La2RhGa (P4/mmm)

This crystal was modelled from La2PdGa (P4/mmm) by replacing Pd by Rh.

How was it computed?
The geometry is from r2SCAN (our DFT code, 500 eV cutoff) under symmetry constraints. Values from PBEsol (our DFT code) follow a separate relaxation.

Computing times, on virtual CPUs of a shared AMD EPYC server
Method | k-points | One run
r2SCAN (our DFT code) | 10×10×5 | 32 s on 1 CPU
PBEsol (our DFT code) | 10×10×5 | 21 s on 1 CPU
rSCAN (GPAW) | 10×10×5 | not given
TM (VASP) | 10×10×5 | not given
HSE06 (our DFT code) | 8×8×4 | 50 s on 2 CPUs
PBEsol+DMFT (w2dynamics) | 12×12×6 | not given
One run is the wall time to compute the 4-atom cell from scratch, at fixed geometry with those k-points, plus any analysis of its bands, orbitals and charges, which differs between methods. DMFT's k-points and times are for primitive cells, which can have fewer atoms, and one run covers its bands and all the iterations of its loop.

A machine-learned potential finds that this structure, once disturbed, distorts and gains at least 96 meV per atom. The plasma energy is the unscreened one, from the bands' slopes on the Fermi surface, which was sampled on a fine grid of its own, and not on the k-mesh. It is not the plasmon's energy, which is shifted by transitions between bands. Among metals that have been measured, Drude fits to optical data mostly come within 10% of such values for simple and noble metals. They are up to about 40% lower for transition metals and their compounds, and lower still for strongly correlated ones. The mean over directions is a root mean square. The product ρλ of resistivity and mean free path follows from the Fermi surface alone, which was sampled on a fine grid of its own, and not on the k-mesh. It assumes one mean free path λ for all electrons, and gives neither ρ nor λ by itself. The smaller it is, the less resistivity a thin film's or wire's surfaces add. As a guide to real films it is rough: among metals that have been measured, fits to resistivity against thickness match it for some, and are larger for most, at times tenfold. The mean over directions is a harmonic one.

What does the calculation predict?
Property | r2SCAN | PBEsol
Formation energy (eV/atom) | −0.624 | −0.551
Volume per atom (Å³) | 24.76 | 23.61
Drude plasma energy (mean over directions), in eV | 4.48 | 4.66
Resistivity times mean free path, ρλ (mean over directions), in 10⁻¹⁶ Ω m² | 12.5 | 11.6

It has no band gap in r2SCAN. It has none in HSE06 either. Dynamical mean-field theory (PBEsol+DMFT in w2dynamics; U = 4.5 eV and J = 0.67 eV on Rh d; no 4f states) describes the paramagnet at 600 K. Such results depend on U and J. The paramagnet is a Fermi liquid. It has a mass enhancement of 1.0 and no large unscreened d moment.

What is known of its stability?
At 0 K, PBEsol finds almost no stiffness against one strain.

Where are the atoms?
The crystal is tetragonal (P4/mmm). Its primitive cell in fractional coordinates:
a, b, c = 3.737, 3.737, 7.094 Å; α, β, γ = 90°, 90°, 90°
Ga 0.5 0.5 0.5
Rh 0.5 0.5 0
La 0 0 0.2342
La 0 0 0.7658